Relaxed structures: Hf3S5Se

One point defect at a time was put into Hf3S5Se: S vacancy (site 2 of 5); Se vacancy; Hf interstitial. The perfect cell has 36 atoms. Its lattice was held, and the atoms relaxed.

A neutral S vacancy (site 2 of 5) in Hf3S5Se (P3m1), 36-atom cell, spin-polarized, relaxed in PBE+D3(BJ) (VASP):
{"group": "P3m1", "cell": {"a": 7.236, "c": 17.434}, "sites": [["Hf", "1a", 0, 0, 0.0067], ["Hf", "1a", 0, 0, 0.3354], ["Hf", "1a", 0, 0, 0.6616], ["Hf", "3d", 0.0001, 0.5001, 0.0065], ["Hf", "3d", 0.5001, 0.0002, 0.6636], ["Hf", "3d", 0.5047, 0.0093, 0.333], ["S", "1b", "1/3", "2/3", 0.0881], ["S", "1b", "1/3", "2/3", 0.7465], ["S", "1c", "2/3", "1/3", 0.2489], ["S", "1c", "2/3", "1/3", 0.5808], ["S", "3d", 0.1677, 0.3355, 0.5797], ["S", "3d", 0.1683, 0.3366, 0.2535], ["S", "3d", 0.3316, 0.1658, 0.7458], ["S", "3d", 0.3334, 0.1667, 0.0883], ["S", "3d", 0.3364, 0.1682, 0.4181], ["Se", "1c", "2/3", "1/3", 0.9122], ["Se", "3d", 0.1665, 0.3331, 0.9123]]}

A neutral Se vacancy in Hf3S5Se (P3m1), 36-atom cell, spin-polarized, relaxed in PBE+D3(BJ) (VASP):
{"group": "P3m1", "cell": {"a": 7.236, "c": 17.434}, "sites": [["Hf", "1b", "1/3", "2/3", 0.0055], ["Hf", "1b", "1/3", "2/3", 0.3341], ["Hf", "1b", "1/3", "2/3", 0.6646], ["Hf", "3d", 0.3332, 0.1666, 0.3342], ["Hf", "3d", 0.3333, 0.1666, 0.6634], ["Hf", "3d", 0.3395, 0.1697, 0.0079], ["S", "1a", 0, 0, 0.2512], ["S", "1a", 0, 0, 0.5806], ["S", "1c", "2/3", "1/3", 0.0895], ["S", "1c", "2/3", "1/3", 0.4169], ["S", "1c", "2/3", "1/3", 0.7464], ["S", "3d", 0.001, 0.5005, 0.5811], ["S", "3d", 0.1654, 0.3308, 0.0867], ["S", "3d", 0.166, 0.332, 0.7472], ["S", "3d", 0.1668, 0.3335, 0.4169], ["S", "3d", 0.5, 0.0001, 0.2509], ["Se", "3d", 0.5017, 0.0034, 0.9113]]}

A neutral Hf interstitial in Hf3S5Se (P3m1), 36-atom cell, spin-polarized, relaxed in PBE+D3(BJ) (VASP):
{"group": "P3m1", "cell": {"a": 7.236, "c": 17.434}, "sites": [["Hf", "1a", 0, 0, 0.0078], ["Hf", "1a", 0, 0, 0.3345], ["Hf", "1a", 0, 0, 0.6547], ["Hf", "1a", 0, 0, 0.8282], ["Hf", "3d", 0.0077, 0.5039, 0.6588], ["Hf", "3d", 0.5, 0, 0.3342], ["Hf", "3d", 0.5045, 0.009, 0.0129], ["S", "1b", "1/3", "2/3", 0.0896], ["S", "1b", "1/3", "2/3", 0.4167], ["S", "1b", "1/3", "2/3", 0.7452], ["S", "1c", "2/3", "1/3", 0.2514], ["S", "1c", "2/3", "1/3", 0.5806], ["S", "3d", 0.1665, 0.3331, 0.2515], ["S", "3d", 0.1681, 0.3363, 0.575], ["S", "3d", 0.3291, 0.1646, 0.093], ["S", "3d", 0.3337, 0.1668, 0.417], ["S", "3d", 0.3354, 0.1677, 0.7457], ["Se", "1c", "2/3", "1/3", 0.915], ["Se", "3d", 0.1739, 0.3478, 0.9138]]}
